Relaxed structures: PtCo4Pd

In PtCo4Pd, every Pt atom was replaced by Mn or Ni. Each began in the structure of PtCo4Pd, and the atoms and the lattice relaxed within its symmetry.

NiCo4Pd (P3m1), held on the lattice of PtCo4Pd, spin-polarized, relaxed in PBEsol (VASP) (doubtful):
{"group": "P3m1", "cell": {"a": 2.603, "c": 12.412}, "sites": [["Co", "1a", 0, 0, 0.0816], ["Co", "1a", 0, 0, 0.4018], ["Co", "1b", "1/3", "2/3", 0.2458], ["Co", "1b", "1/3", "2/3", 0.9242], ["Ni", "1a", 0, 0, 0.765], ["Pd", "1b", "1/3", "2/3", 0.5816]]}
